Relaxed structures: LiTaO3

In LiTaO3, every Li atom was replaced by Na or K. Each began in the structure of LiTaO3, and the atoms and the lattice relaxed within its symmetry.

LiTaO3 (R-3), relaxed in LDA (SIESTA):
{"group": "R-3", "cell": {"a": 5.155, "c": 13.878}, "sites": [["Li", "6c", 0, 0, 0.3587], ["O", "18f", 0.0188, 0.3795, 0.4211], ["Ta", "6c", 0, 0, 0.1475]]}

NaTaO3 (R-3), relaxed in PBE (VASP):
{"group": "R-3", "cell": {"a": 5.387, "c": 15.949}, "sites": [["Na", "6c", 0, 0, 0.3592], ["O", "18f", 0.0107, 0.3983, 0.429], ["Ta", "6c", 0, 0, 0.1528]]}

NaTaO3 (R-3), relaxed in LDA (SIESTA):
{"group": "R-3", "cell": {"a": 5.28, "c": 15.281}, "sites": [["Na", "6c", 0, 0, 0.3597], ["O", "18f", 0.0136, 0.6152, 0.4271], ["Ta", "6c", 0, 0, 0.152]]}

KTaO3 (R-3), relaxed in PBE (VASP):
{"group": "R-3", "cell": {"a": 5.494, "c": 18.102}, "sites": [["K", "6c", 0, 0, 0.362], ["O", "18f", 0.0063, 0.4232, 0.4359], ["Ta", "6c", 0, 0, 0.1579]]}
